Relaxed structures: BN

In BN, one N atom in 24 was replaced by C or P. All runs used one cell of 48 atoms, in which the atoms and the lattice relaxed.

C substituting for N in BN (P63mc), 1 in 24, spin-polarized, relaxed in PBEsol (VASP):
{"group": "R3", "cell": {"a": 8.822, "c": 12.65}, "sites": [["B", "3a", 0, 0, 0.1667], ["B", "3a", 0, 0, 0.5002], ["B", "3a", 0, 0, 0.8335], ["B", "9b", 0.0001, 0.4999, 0.167], ["B", "9b", 0.0003, 0.8337, 0.6669], ["B", "9b", 0.0005, 0.5007, 0.8339], ["B", "9b", 0.0006, 0.3337, 0.0001], ["B", "9b", 0.1658, 0.6667, 0.0013], ["B", "9b", 0.1667, 0.6671, 0.6667], ["B", "9b", 0.1668, 0.833, 0.8334], ["C", "3a", 0, 0, 0.2906], ["N", "3a", 0, 0, 0.6247], ["N", "3a", 0, 0, 0.9578], ["N", "9b", 0, 0.8336, 0.7914], ["N", "9b", 0.0001, 0.4998, 0.2914], ["N", "9b", 0.0001, 0.8324, 0.4591], ["N", "9b", 0.0002, 0.3334, 0.1248], ["N", "9b", 0.0013, 0.5007, 0.6245], ["N", "9b", 0.1657, 0.6668, 0.7901], ["N", "9b", 0.1673, 0.3348, 0.2916]]}

P substituting for N in BN (P63mc), 1 in 24, relaxed in PBEsol (VASP):
{"group": "R3", "cell": {"a": 8.913, "c": 12.777}, "sites": [["B", "3a", 0, 0, 0.1511], ["B", "3a", 0, 0, 0.5006], ["B", "3a", 0, 0, 0.8331], ["B", "9b", 0.0002, 0.3329, 0.0006], ["B", "9b", 0.0002, 0.8118, 0.3394], ["B", "9b", 0.0006, 0.5003, 0.4992], ["B", "9b", 0.0008, 0.5014, 0.8344], ["B", "9b", 0.0021, 0.8371, 0.6666], ["B", "9b", 0.1669, 0.3347, 0.5013], ["B", "9b", 0.1669, 0.1646, 0.9978], ["N", "3a", 0, 0, 0.6249], ["N", "3a", 0, 0, 0.9571], ["N", "9b", 0.0001, 0.4986, 0.2915], ["N", "9b", 0.0004, 0.8345, 0.7914], ["N", "9b", 0.0004, 0.8294, 0.4618], ["N", "9b", 0.0009, 0.3335, 0.1254], ["N", "9b", 0.0067, 0.5045, 0.6244], ["N", "9b", 0.1647, 0.6674, 0.7873], ["N", "9b", 0.1694, 0.8291, 0.2928], ["P", "3a", 0, 0, 0.2918]]}
